Relaxed structures: CsAlO2

One point defect at a time was put into CsAlO2: O vacancy; Cs vacancy; H interstitial. The perfect cell has 32 atoms. Its lattice was held, and the atoms relaxed.

A neutral O vacancy in CsAlO2 (Fd-3m), 32-atom cell, relaxed in LDA (VASP):
{"group": "R-3m", "cell": {"a": 11.378, "c": 13.935}, "sites": [["Al", "6c", 0, 0, 0.387], ["Al", "18h", 0.0015, 0.5007, 0.374], ["Cs", "6c", 0, 0, 0.1248], ["Cs", "18h", 0.0036, 0.5018, 0.875], ["O", "9d", 0, 0.5, 0.5], ["O", "18f", 0, 0.2503, 0], ["O", "18h", 0.0832, 0.1664, 0.6605]]}

A neutral Cs vacancy in CsAlO2 (Fd-3m), 32-atom cell, spin-polarized, relaxed in LDA (VASP):
{"group": "P-43m", "cell": {"a": 8.046}, "sites": [["Al", "1b", 0.5, 0.5, 0.5], ["Al", "3d", 0, 0, 0.5], ["Al", "4e", 0.2498, 0.2498, 0.2498], ["Cs", "3c", 0, 0.5, 0.5], ["Cs", "4e", 0.218, 0.218, 0.782], ["O", "4e", 0.3748, 0.3748, 0.3748], ["O", "12i", 0.1259, 0.1259, 0.377]]}

A neutral H interstitial in CsAlO2 (Fd-3m), 32-atom cell, relaxed in LDA (VASP):
33
Lattice="0 -8.0455 0 0 0 8.0455 -8.0455 0 0" pbc="T T T"
Al -4.019 -7.979 0.097
Cs -0.202 -0.03 0.129
O -6.923 -3.023 0.849
O -3.058 -6.873 1.061
O -1.013 -4.907 1.129
O -5.064 -0.874 1.133
Cs -2.242 -2.344 1.897
Al -6.099 -1.988 1.996
Cs -6.156 -6.06 2.135
Al -2.058 -5.892 2.106
H -1.625 -0.005 2.572
O -7.262 -1.056 2.919
O -3.084 -4.946 3.142
O -5.139 -2.962 3.085
O -0.942 -6.746 3.221
Cs -4.019 -0.079 3.981
Al -0.115 -0.068 4.041
Al -4.182 -3.998 4.118
Cs -8.022 -3.855 4.133
O -5.247 -5.064 4.994
O -1.213 -1.02 5.005
O -7.037 -7.298 5.105
O -3.273 -3.015 5.246
Al -6.123 -6.153 6.044
Cs -2.028 -6.016 6.005
Al -2.118 -2.029 6.115
Cs -6.039 -1.838 6.183
O -4.974 -7.032 7.028
O -1.008 -3.061 6.988
O -7.179 -5.216 7.076
O -2.973 -1.005 7.243
Cs -4.259 -4.206 7.94
Al -0.008 -4.046 8.033
